Relaxed structures: MgZnO2

In MgZnO2, one Mg atom in 9 was replaced by Cu, In or La. All runs used one cell of 36 atoms, in which the atoms and the lattice relaxed.

Cu substituting for Mg in MgZnO2 (P3m1), 1 in 9, spin-polarized, relaxed in r2SCAN:
{"group": "R3m", "cell": {"a": 9.783, "c": 15.373}, "sites": [["Cu", "3a", 0, 0, 0.8319], ["Mg", "3a", 0, 0, 0.1691], ["Mg", "3a", 0, 0, 0.5021], ["Mg", "18c", 0.001, 0.3337, 0.8352], ["O", "3a", 0, 0, 0.0404], ["O", "3a", 0, 0, 0.3733], ["O", "3a", 0, 0, 0.7081], ["O", "9b", 0.2204, 0.4407, 0.5377], ["O", "9b", 0.2216, 0.1108, 0.205], ["O", "9b", 0.2222, 0.1111, 0.5387], ["O", "18c", 0.0007, 0.334, 0.7063], ["Zn", "9b", 0.2206, 0.1103, 0.9991], ["Zn", "9b", 0.2211, 0.4422, 0.3339], ["Zn", "9b", 0.2222, 0.4444, 0.0001]]}

Cu substituting for Mg in MgZnO2 (P3m1), 1 in 9, spin-polarized, relaxed in PBEsol:
{"group": "R3m", "cell": {"a": 9.787, "c": 15.374}, "sites": [["Cu", "3a", 0, 0, 0.8327], ["Mg", "3a", 0, 0, 0.1698], ["Mg", "3a", 0, 0, 0.5021], ["Mg", "18c", 0.0012, 0.3334, 0.8353], ["O", "3a", 0, 0, 0.0408], ["O", "3a", 0, 0, 0.3729], ["O", "3a", 0, 0, 0.7076], ["O", "9b", 0.2209, 0.4418, 0.538], ["O", "9b", 0.2217, 0.1108, 0.2053], ["O", "9b", 0.2222, 0.4444, 0.2054], ["O", "18c", 0.0008, 0.3339, 0.7059], ["Zn", "9b", 0.2201, 0.11, 0.9991], ["Zn", "9b", 0.2212, 0.4425, 0.3337], ["Zn", "9b", 0.2222, 0.4443, 0.0002]]}

In substituting for Mg in MgZnO2 (P3m1), 1 in 9, relaxed in r2SCAN:
{"group": "R3m", "cell": {"a": 9.857, "c": 15.536}, "sites": [["In", "3a", 0, 0, 0.8343], ["Mg", "3a", 0, 0, 0.169], ["Mg", "3a", 0, 0, 0.5013], ["Mg", "18c", 0.0006, 0.337, 0.8347], ["O", "3a", 0, 0, 0.0395], ["O", "3a", 0, 0, 0.3725], ["O", "3a", 0, 0, 0.6985], ["O", "9b", 0.2167, 0.4333, 0.5414], ["O", "9b", 0.2221, 0.4441, 0.8709], ["O", "9b", 0.2222, 0.1111, 0.537], ["O", "18c", 0.0007, 0.3324, 0.3737], ["Zn", "9b", 0.2196, 0.4392, 0.3307], ["Zn", "9b", 0.2209, 0.4418, 0.6712], ["Zn", "9b", 0.2216, 0.1108, 0.333]]}

In substituting for Mg in MgZnO2 (P3m1), 1 in 9, relaxed in PBEsol:
{"group": "R3m", "cell": {"a": 9.865, "c": 15.526}, "sites": [["In", "3a", 0, 0, 0.8342], ["Mg", "3a", 0, 0, 0.1693], ["Mg", "3a", 0, 0, 0.5013], ["Mg", "18c", 0.0008, 0.3369, 0.8348], ["O", "3a", 0, 0, 0.0393], ["O", "3a", 0, 0, 0.3721], ["O", "3a", 0, 0, 0.6984], ["O", "9b", 0.217, 0.434, 0.5417], ["O", "9b", 0.222, 0.111, 0.5372], ["O", "9b", 0.2221, 0.4441, 0.8711], ["O", "18c", 0.0006, 0.3325, 0.3733], ["Zn", "9b", 0.2195, 0.439, 0.3307], ["Zn", "9b", 0.221, 0.4421, 0.6713], ["Zn", "9b", 0.2216, 0.1108, 0.333]]}

La substituting for Mg in MgZnO2 (P3m1), 1 in 9, relaxed in r2SCAN:
{"group": "R3m", "cell": {"a": 9.979, "c": 15.481}, "sites": [["La", "3a", 0, 0, 0.8414], ["Mg", "3a", 0, 0, 0.1649], ["Mg", "3a", 0, 0, 0.5032], ["Mg", "18c", 0.0085, 0.3345, 0.1686], ["O", "3a", 0, 0, 0.0315], ["O", "3a", 0, 0, 0.3724], ["O", "3a", 0, 0, 0.692], ["O", "9b", 0.207, 0.414, 0.5443], ["O", "9b", 0.2213, 0.1106, 0.5367], ["O", "9b", 0.2218, 0.4437, 0.8684], ["O", "18c", 0.0018, 0.3373, 0.0405], ["Zn", "9b", 0.2168, 0.4337, 0.674], ["Zn", "9b", 0.2192, 0.4384, 0.3301], ["Zn", "9b", 0.2198, 0.1099, 0.3327]]}

La substituting for Mg in MgZnO2 (P3m1), 1 in 9, relaxed in PBEsol:
{"group": "R3m", "cell": {"a": 9.988, "c": 15.439}, "sites": [["La", "3a", 0, 0, 0.8427], ["Mg", "3a", 0, 0, 0.1646], ["Mg", "3a", 0, 0, 0.5033], ["Mg", "18c", 0.0084, 0.3343, 0.1687], ["O", "3a", 0, 0, 0.0304], ["O", "3a", 0, 0, 0.3719], ["O", "3a", 0, 0, 0.6935], ["O", "9b", 0.2074, 0.4148, 0.544], ["O", "9b", 0.221, 0.1105, 0.5372], ["O", "9b", 0.222, 0.444, 0.8683], ["O", "18c", 0.0017, 0.3312, 0.3732], ["Zn", "9b", 0.2168, 0.4336, 0.6739], ["Zn", "9b", 0.2195, 0.4389, 0.3308], ["Zn", "9b", 0.2196, 0.1098, 0.3325]]}
